Relaxed structures: TiGe2O6

In TiGe2O6, a fraction x of the Ti atoms was replaced by Sn. Every composition used one cell of 18 atoms with 2 of these sites, and the atoms and the lattice relaxed.

TiGe2O6 (C2/c), relaxed in r2SCAN (VASP):
{"group": "C2/c", "cell": {"a": 9.974, "b": 8.902, "c": 5.563, "beta": 109.83}, "sites": [["Ge", "8f", 0.2045, 0.4136, 0.7569], ["O", "8f", 0.1075, 0.0681, 0.1255], ["O", "8f", 0.1343, 0.4768, 0.4441], ["O", "8f", 0.1421, 0.2294, 0.745], ["Ti", "4e", 0, 0.1009, 0.75]]}

TiGe2O6 (C2/c), relaxed in PBEsol (VASP):
{"group": "C2/c", "cell": {"a": 10.002, "b": 8.886, "c": 5.554, "beta": 109.74}, "sites": [["Ge", "8f", 0.2062, 0.4143, 0.7604], ["O", "8f", 0.1062, 0.0669, 0.1243], ["O", "8f", 0.1346, 0.4724, 0.4429], ["O", "8f", 0.1424, 0.2299, 0.7506], ["Ti", "4e", 0, 0.1016, 0.75]]}

TiGe2O6 (C2/c), relaxed in revTPSS (VASP):
{"group": "C2/c", "cell": {"a": 10.04, "b": 8.884, "c": 5.551, "beta": 109.65}, "sites": [["Ge", "8f", 0.2074, 0.4136, 0.7584], ["O", "8f", 0.1051, 0.0696, 0.1281], ["O", "8f", 0.1354, 0.4715, 0.4397], ["O", "8f", 0.1448, 0.2283, 0.7498], ["Ti", "4e", 0, 0.1014, 0.75]]}

TiGe2O6 (C2/c), relaxed in vdW-DF-C09 (SIESTA):
{"group": "C2/c", "cell": {"a": 10.106, "b": 8.836, "c": 5.509, "beta": 109.81}, "sites": [["Ge", "8f", 0.2086, 0.4133, 0.7506], ["O", "8f", 0.1028, 0.0717, 0.131], ["O", "8f", 0.1345, 0.4608, 0.4197], ["O", "8f", 0.1447, 0.2261, 0.7504], ["Ti", "4e", 0, 0.1023, 0.75]]}

TiSnGe4O12 (C2), relaxed in PBEsol (VASP):
{"group": "C2", "cell": {"a": 10.093, "b": 8.964, "c": 5.595, "beta": 109.64}, "sites": [["Ge", "4c", 0.2042, 0.587, 0.0075], ["Ge", "4c", 0.2049, 0.4157, 0.5092], ["O", "4c", 0.1072, 0.9332, 0.37], ["O", "4c", 0.1094, 0.0706, 0.8876], ["O", "4c", 0.1315, 0.5171, 0.7001], ["O", "4c", 0.1353, 0.4805, 0.1984], ["O", "4c", 0.1373, 0.7697, 0.9857], ["O", "4c", 0.1629, 0.2275, 0.4988], ["Sn", "2b", 0, 0.1019, 0.5], ["Ti", "2a", 0, 0.8956, 0]]}

TiSnGe4O12 (C2), relaxed in revTPSS (VASP):
{"group": "C2", "cell": {"a": 10.128, "b": 8.954, "c": 5.596, "beta": 109.54}, "sites": [["Ge", "4c", 0.2049, 0.5874, 0.0066], ["Ge", "4c", 0.2062, 0.4153, 0.5083], ["O", "4c", 0.1064, 0.9314, 0.3729], ["O", "4c", 0.1088, 0.0733, 0.8909], ["O", "4c", 0.1316, 0.5163, 0.6988], ["O", "4c", 0.1353, 0.4798, 0.1965], ["O", "4c", 0.1392, 0.7711, 0.9843], ["O", "4c", 0.1659, 0.2256, 0.4981], ["Sn", "2b", 0, 0.103, 0.5], ["Ti", "2a", 0, 0.8963, 0]]}

TiSnGe4O12 (C2), relaxed in vdW-DF-C09 (SIESTA):
{"group": "C2", "cell": {"a": 10.205, "b": 8.876, "c": 5.577, "beta": 109.54}, "sites": [["Ge", "4c", 0.2063, 0.5878, 0.002], ["Ge", "4c", 0.2085, 0.416, 0.5046], ["O", "4c", 0.1033, 0.9287, 0.3739], ["O", "4c", 0.1065, 0.0783, 0.8978], ["O", "4c", 0.128, 0.5217, 0.6858], ["O", "4c", 0.1341, 0.4703, 0.1821], ["O", "4c", 0.1389, 0.7746, 0.9825], ["O", "4c", 0.1726, 0.2207, 0.5032], ["Sn", "2b", 0, 0.1076, 0.5], ["Ti", "2a", 0, 0.8964, 0]]}

SnGe2O6 (C2/c), relaxed in revTPSS (VASP):
{"group": "C2/c", "cell": {"a": 9.985, "b": 9.076, "c": 5.583, "beta": 109.34}, "sites": [["Ge", "8f", 0.1962, 0.4128, 0.7369], ["O", "8f", 0.1131, 0.0716, 0.1405], ["O", "8f", 0.1278, 0.4741, 0.9708], ["O", "8f", 0.1505, 0.228, 0.681], ["Sn", "4e", 0, 0.1039, 0.75]]}

SnGe2O6 (C2/c), relaxed in vdW-DF-C09 (SIESTA):
{"group": "C2/c", "cell": {"a": 9.965, "b": 9.069, "c": 5.501, "beta": 108.69}, "sites": [["Ge", "8f", 0.1944, 0.4129, 0.7302], ["O", "8f", 0.1132, 0.0729, 0.1446], ["O", "8f", 0.1259, 0.4546, 0.9839], ["O", "8f", 0.148, 0.2277, 0.652], ["Sn", "4e", 0, 0.1092, 0.75]]}
